Relaxed structures: TeSe2

In TeSe2, a fraction x of the Te atoms was replaced by Nb. Every composition used one cell of 12 atoms with 4 of these sites, and the atoms and the lattice relaxed.

TeSe2 (C2/m), relaxed in HSE06+D3(BJ) (our DFT code):
{"group": "C2/m", "cell": {"a": 7.457, "b": 3.888, "c": 5.338, "beta": 91.47}, "sites": [["Se", "4i", 0.1152, 0.5, 0.66], ["Te", "2a", 0, 0, 0]]}

TeSe2 (C2/m), relaxed in rev-vdW-DF2 (CP2K) (doubtful: it relaxed to a cell whose proportions differ from the given one's by over 8%):
{"group": "C2/m", "cell": {"a": 7.562, "b": 4.038, "c": 5.465, "beta": 91.65}, "sites": [["Se", "4i", 0.1212, 0.5, 0.6615], ["Te", "2a", 0, 0, 0]]}

NbTe3Se8 (C2/m), relaxed in rVV10 (our DFT code):
{"group": "C2/m", "cell": {"a": 11.651, "b": 8.165, "c": 6.935, "beta": 90.59}, "sites": [["Nb", "2a", 0, 0, 0], ["Se", "4i", 0.1334, 0, 0.696], ["Se", "4i", 0.1424, 0.5, 0.6647], ["Se", "8j", 0.1329, 0.23, 0.1545], ["Te", "2b", 0, 0.5, 0], ["Te", "4h", 0, 0.2486, 0.5]]}

NbTe3Se8 (C2/m), relaxed in HSE06+D3(BJ) (our DFT code):
{"group": "C2/m", "cell": {"a": 11.358, "b": 7.892, "c": 6.611, "beta": 91.17}, "sites": [["Nb", "2a", 0, 0, 0], ["Se", "4i", 0.1346, 0, 0.6908], ["Se", "4i", 0.1423, 0.5, 0.6668], ["Se", "8j", 0.1325, 0.2335, 0.1561], ["Te", "2b", 0, 0.5, 0], ["Te", "4h", 0, 0.2488, 0.5]]}

NbTeSe4 (C2/c), unstable to distortion according to a learned potential, relaxed in rVV10 (our DFT code):
{"group": "C2/c", "cell": {"a": 12.005, "b": 7.954, "c": 6.547, "beta": 91.81}, "sites": [["Nb", "4e", 0, 0.4154, 0.25], ["Se", "8f", 0.1309, 0.1524, 0.3985], ["Se", "8f", 0.1359, 0.3841, 0.9322], ["Te", "4e", 0, 0.11, 0.75]]}

NbTeSe4 (C2/c), unstable to distortion according to a learned potential, relaxed in HSE06+D3(BJ) (our DFT code):
{"group": "C2/c", "cell": {"a": 11.642, "b": 7.64, "c": 6.248, "beta": 91.54}, "sites": [["Nb", "4e", 0, 0.4119, 0.25], ["Se", "8f", 0.1326, 0.1489, 0.3998], ["Se", "8f", 0.138, 0.3794, 0.9253], ["Te", "4e", 0, 0.1135, 0.75]]}

NbTeSe4 (C2/c), unstable to distortion according to a learned potential, relaxed in rev-vdW-DF2 (CP2K):
{"group": "C2/c", "cell": {"a": 11.949, "b": 7.895, "c": 6.487, "beta": 92.01}, "sites": [["Nb", "4e", 0, 0.4147, 0.25], ["Se", "8f", 0.1311, 0.1546, 0.3981], ["Se", "8f", 0.1364, 0.3851, 0.9339], ["Te", "4e", 0, 0.1127, 0.75]]}

Nb3TeSe8 (C2/m), relaxed in rVV10 (our DFT code):
{"group": "C2/m", "cell": {"a": 12.156, "b": 7.552, "c": 6.344, "beta": 90.09}, "sites": [["Nb", "2c", 0, 0, 0.5], ["Nb", "4g", 0, 0.208, 0], ["Se", "4i", 0.123, 0.5, 0.8639], ["Se", "4i", 0.1427, 0, 0.8246], ["Se", "8j", 0.1331, 0.2365, 0.329], ["Te", "2d", 0, 0.5, 0.5]]}

Nb3TeSe8 (C2/m), relaxed in HSE06+D3(BJ) (our DFT code):
{"group": "C2/m", "cell": {"a": 11.613, "b": 7.252, "c": 6.133, "beta": 90.8}, "sites": [["Nb", "2c", 0, 0, 0.5], ["Nb", "4g", 0, 0.2051, 0], ["Se", "4i", 0.1261, 0.5, 0.8636], ["Se", "4i", 0.1481, 0, 0.8244], ["Se", "8j", 0.1368, 0.2381, 0.3324], ["Te", "2d", 0, 0.5, 0.5]]}

NbSe2 (C2/m), relaxed in r2SCAN+D3(BJ) (our DFT code):
{"group": "C2/m", "cell": {"a": 6.021, "b": 3.495, "c": 6.24, "beta": 90.0}, "sites": [["Nb", "2a", 0, 0, 0], ["Se", "4i", 0.1658, 0.5, 0.2635]]}

NbSe2 (C2/m), relaxed in rVV10 (our DFT code):
{"group": "C2/m", "cell": {"a": 6.084, "b": 3.533, "c": 6.321, "beta": 90.03}, "sites": [["Nb", "2a", 0, 0, 0], ["Se", "4i", 0.1658, 0.5, 0.2665]]}

NbSe2 (C2/m), relaxed in HSE06+D3(BJ) (our DFT code):
{"group": "C2/m", "cell": {"a": 5.855, "b": 3.399, "c": 5.99, "beta": 90.02}, "sites": [["Nb", "2a", 0, 0, 0], ["Se", "4i", 0.1655, 0.5, 0.722]]}
